Relaxed structures: Ba2Au3In4Ga

Biaxial strain was applied to Ba2Au3In4Ga in the (100) plane. Positive strain is tensile. The atoms and the rest of the lattice relaxed, so that the only stress is the imposed one.

Ba2Au3In4Ga (P-4m2), unstable to distortion according to a learned potential, relaxed in PBEsol (GPAW):
{"group": "P-4m2", "cell": {"a": 4.809, "c": 11.05}, "sites": [["Au", "1a", 0, 0, 0], ["Au", "2g", 0, 0.5, 0.6281], ["Ba", "2g", 0, 0.5, 0.244], ["Ga", "1b", 0.5, 0.5, 0], ["In", "1c", 0.5, 0.5, 0.5], ["In", "1d", 0, 0, 0.5], ["In", "2g", 0, 0.5, 0.8736]]}

Ba2Au3In4Ga (P-4m2), -0.5% biaxial strain in the (100) plane, relaxed in r2SCAN (VASP):
{"group": "Pmm2", "cell": {"a": 4.839, "b": 4.886, "c": 11.094}, "sites": [["Au", "1a", 0, 0, 0.9987], ["Au", "1b", 0, 0.5, 0.6277], ["Au", "1c", 0.5, 0, 0.3723], ["Ba", "1b", 0, 0.5, 0.2433], ["Ba", "1c", 0.5, 0, 0.7568], ["Ga", "1d", 0.5, 0.5, 0.0006], ["In", "1a", 0, 0, 0.5009], ["In", "1b", 0, 0.5, 0.8746], ["In", "1c", 0.5, 0, 0.1256], ["In", "1d", 0.5, 0.5, 0.4996]]}

Ba2Au3In4Ga (P-4m2), -0.5% biaxial strain in the (100) plane, relaxed in PBEsol (GPAW):
{"group": "Pmm2", "cell": {"a": 4.785, "b": 4.832, "c": 10.995}, "sites": [["Au", "1a", 0, 0, 0.9987], ["Au", "1b", 0, 0.5, 0.6277], ["Au", "1c", 0.5, 0, 0.3722], ["Ba", "1b", 0, 0.5, 0.2437], ["Ba", "1c", 0.5, 0, 0.7563], ["Ga", "1d", 0.5, 0.5, 0.0007], ["In", "1a", 0, 0, 0.5011], ["In", "1b", 0, 0.5, 0.8738], ["In", "1c", 0.5, 0, 0.1264], ["In", "1d", 0.5, 0.5, 0.4994]]}

Ba2Au3In4Ga (P-4m2), -1% biaxial strain in the (100) plane, relaxed in r2SCAN (VASP):
{"group": "Pmm2", "cell": {"a": 4.814, "b": 4.909, "c": 11.038}, "sites": [["Au", "1a", 0, 0, 0.9974], ["Au", "1b", 0, 0.5, 0.6274], ["Au", "1c", 0.5, 0, 0.3725], ["Ba", "1b", 0, 0.5, 0.2432], ["Ba", "1c", 0.5, 0, 0.7569], ["Ga", "1d", 0.5, 0.5, 0.0012], ["In", "1a", 0, 0, 0.5018], ["In", "1b", 0, 0.5, 0.8748], ["In", "1c", 0.5, 0, 0.1256], ["In", "1d", 0.5, 0.5, 0.4991]]}

Ba2Au3In4Ga (P-4m2), -1% biaxial strain in the (100) plane, relaxed in PBEsol (GPAW):
{"group": "Pmm2", "cell": {"a": 4.761, "b": 4.855, "c": 10.94}, "sites": [["Au", "1a", 0, 0, 0.9974], ["Au", "1b", 0, 0.5, 0.6275], ["Au", "1c", 0.5, 0, 0.3725], ["Ba", "1b", 0, 0.5, 0.2436], ["Ba", "1c", 0.5, 0, 0.7564], ["Ga", "1d", 0.5, 0.5, 0.0014], ["In", "1a", 0, 0, 0.5021], ["In", "1b", 0, 0.5, 0.874], ["In", "1c", 0.5, 0, 0.1264], ["In", "1d", 0.5, 0.5, 0.4988]]}

Ba2Au3In4Ga (P-4m2), -1.5% biaxial strain in the (100) plane, relaxed in r2SCAN (VASP):
{"group": "Pmm2", "cell": {"a": 4.79, "b": 4.931, "c": 10.983}, "sites": [["Au", "1a", 0, 0, 0.9963], ["Au", "1b", 0, 0.5, 0.6272], ["Au", "1c", 0.5, 0, 0.3728], ["Ba", "1b", 0, 0.5, 0.2431], ["Ba", "1c", 0.5, 0, 0.757], ["Ga", "1d", 0.5, 0.5, 0.0018], ["In", "1a", 0, 0, 0.5026], ["In", "1b", 0, 0.5, 0.875], ["In", "1c", 0.5, 0, 0.1256], ["In", "1d", 0.5, 0.5, 0.4987]]}

Ba2Au3In4Ga (P-4m2), -1.5% biaxial strain in the (100) plane, relaxed in PBEsol (GPAW):
{"group": "Pmm2", "cell": {"a": 4.736, "b": 4.877, "c": 10.884}, "sites": [["Au", "1a", 0, 0, 0.9962], ["Au", "1b", 0, 0.5, 0.6272], ["Au", "1c", 0.5, 0, 0.3728], ["Ba", "1b", 0, 0.5, 0.2434], ["Ba", "1c", 0.5, 0, 0.7565], ["Ga", "1d", 0.5, 0.5, 0.0022], ["In", "1a", 0, 0, 0.503], ["In", "1b", 0, 0.5, 0.8742], ["In", "1c", 0.5, 0, 0.1263], ["In", "1d", 0.5, 0.5, 0.4981]]}

Ba2Au3In4Ga (P-4m2), -1.5% biaxial strain in the (100) plane, other dimensions held, relaxed in r2SCAN (VASP):
{"group": "Pmm2", "cell": {"a": 4.79, "b": 4.863, "c": 10.983}, "sites": [["Au", "1a", 0, 0, 0.998], ["Au", "1b", 0, 0.5, 0.6277], ["Au", "1c", 0.5, 0, 0.3723], ["Ba", "1b", 0, 0.5, 0.2432], ["Ba", "1c", 0.5, 0, 0.7569], ["Ga", "1d", 0.5, 0.5, 0.001], ["In", "1a", 0, 0, 0.5016], ["In", "1b", 0, 0.5, 0.8745], ["In", "1c", 0.5, 0, 0.1258], ["In", "1d", 0.5, 0.5, 0.4992]]}

Ba2Au3In4Ga (P-4m2), -1.5% biaxial strain in the (100) plane, other dimensions held, relaxed in PBEsol (GPAW):
{"group": "Pmm2", "cell": {"a": 4.736, "b": 4.809, "c": 10.884}, "sites": [["Au", "1a", 0, 0, 0.9979], ["Au", "1b", 0, 0.5, 0.6277], ["Au", "1c", 0.5, 0, 0.3723], ["Ba", "1b", 0, 0.5, 0.2435], ["Ba", "1c", 0.5, 0, 0.7564], ["Ga", "1d", 0.5, 0.5, 0.0012], ["In", "1a", 0, 0, 0.5017], ["In", "1b", 0, 0.5, 0.8737], ["In", "1c", 0.5, 0, 0.1266], ["In", "1d", 0.5, 0.5, 0.499]]}
